Relaxed structures: Pd2Ag2Al

In Pd2Ag2Al, every Pd atom was replaced by Cu, Zn or Au. Each began in the structure of Pd2Ag2Al, and the atoms and the lattice relaxed within its symmetry.

Pd2Ag2Al (I4/mmm), relaxed in MS-PBEl (VASP):
{"group": "I4/mmm", "cell": {"a": 2.904, "c": 18.303}, "sites": [["Ag", "4e", 0, 0, 0.1945], ["Al", "2a", 0, 0, 0], ["Pd", "4e", 0, 0, 0.4156]]}

Pd2Ag2Al (I4/mmm), relaxed in HSE06 (our DFT code):
{"group": "I4/mmm", "cell": {"a": 2.926, "c": 18.315}, "sites": [["Ag", "4e", 0, 0, 0.1935], ["Al", "2a", 0, 0, 0], ["Pd", "4e", 0, 0, 0.4173]]}

Cu2Ag2Al (I4/mmm), relaxed in PBEsol (our DFT code):
{"group": "I4/mmm", "cell": {"a": 2.976, "c": 15.884}, "sites": [["Ag", "4e", 0, 0, 0.1897], ["Al", "2a", 0, 0, 0], ["Cu", "4e", 0, 0, 0.4137]]}

Cu2Ag2Al (I4/mmm), relaxed in r2SCAN+SOC (our DFT code):
{"group": "I4/mmm", "cell": {"a": 2.942, "c": 16.573}, "sites": [["Ag", "4e", 0, 0, 0.1894], ["Al", "2a", 0, 0, 0], ["Cu", "4e", 0, 0, 0.4146]]}

Cu2Ag2Al (I4/mmm), relaxed in HSE06 (our DFT code):
{"group": "I4/mmm", "cell": {"a": 2.988, "c": 16.528}, "sites": [["Ag", "4e", 0, 0, 0.1896], ["Al", "2a", 0, 0, 0], ["Cu", "4e", 0, 0, 0.4145]]}

Zn2Ag2Al (I4/mmm), relaxed in PBEsol (our DFT code):
{"group": "I4/mmm", "cell": {"a": 2.805, "c": 19.748}, "sites": [["Ag", "4e", 0, 0, 0.1955], ["Al", "2a", 0, 0, 0], ["Zn", "4e", 0, 0, 0.4022]]}

Zn2Ag2Al (I4/mmm), relaxed in r2SCAN+SOC (our DFT code):
{"group": "I4/mmm", "cell": {"a": 2.816, "c": 19.955}, "sites": [["Ag", "4e", 0, 0, 0.1949], ["Al", "2a", 0, 0, 0], ["Zn", "4e", 0, 0, 0.4037]]}

Zn2Ag2Al (I4/mmm), relaxed in HSE06 (our DFT code):
{"group": "I4/mmm", "cell": {"a": 2.812, "c": 20.75}, "sites": [["Ag", "4e", 0, 0, 0.1959], ["Al", "2a", 0, 0, 0], ["Zn", "4e", 0, 0, 0.4015]]}

Au2Ag2Al (I4/mmm), relaxed in PBEsol (our DFT code):
{"group": "I4/mmm", "cell": {"a": 3.052, "c": 17.601}, "sites": [["Ag", "4e", 0, 0, 0.1981], ["Al", "2a", 0, 0, 0], ["Au", "4e", 0, 0, 0.4108]]}

Au2Ag2Al (I4/mmm), relaxed in MS-PBEl (VASP):
{"group": "I4/mmm", "cell": {"a": 3.06, "c": 17.749}, "sites": [["Ag", "4e", 0, 0, 0.1973], ["Al", "2a", 0, 0, 0], ["Au", "4e", 0, 0, 0.412]]}

Au2Ag2Al (I4/mmm), relaxed in r2SCAN+SOC (our DFT code):
{"group": "I4/mmm", "cell": {"a": 3.049, "c": 18.002}, "sites": [["Ag", "4e", 0, 0, 0.1976], ["Al", "2a", 0, 0, 0], ["Au", "4e", 0, 0, 0.4122]]}

Au2Ag2Al (I4/mmm), relaxed in HSE06 (our DFT code):
{"group": "I4/mmm", "cell": {"a": 3.099, "c": 17.717}, "sites": [["Ag", "4e", 0, 0, 0.1969], ["Al", "2a", 0, 0, 0], ["Au", "4e", 0, 0, 0.4126]]}

Au2Ag2Al (I4/mmm), held on the lattice of Pd2Ag2Al, relaxed in r2SCAN (our DFT code):
{"group": "I4/mmm", "cell": {"a": 2.91, "c": 18.31}, "sites": [["Ag", "4e", 0, 0, 0.1984], ["Al", "2a", 0, 0, 0], ["Au", "4e", 0, 0, 0.4105]]}

Au2Ag2Al (I4/mmm), held on the lattice of Pd2Ag2Al, relaxed in PBEsol (our DFT code):
{"group": "I4/mmm", "cell": {"a": 2.889, "c": 18.137}, "sites": [["Ag", "4e", 0, 0, 0.1987], ["Al", "2a", 0, 0, 0], ["Au", "4e", 0, 0, 0.4096]]}

Au2Ag2Al (I4/mmm), held on the lattice of Pd2Ag2Al, relaxed in r2SCAN+SOC (our DFT code):
{"group": "I4/mmm", "cell": {"a": 2.909, "c": 18.314}, "sites": [["Ag", "4e", 0, 0, 0.1983], ["Al", "2a", 0, 0, 0], ["Au", "4e", 0, 0, 0.4107]]}

Au2Ag2Al (I4/mmm), held on the lattice of Pd2Ag2Al, relaxed in HSE06 (our DFT code):
{"group": "I4/mmm", "cell": {"a": 2.926, "c": 18.311}, "sites": [["Ag", "4e", 0, 0, 0.1979], ["Al", "2a", 0, 0, 0], ["Au", "4e", 0, 0, 0.4111]]}
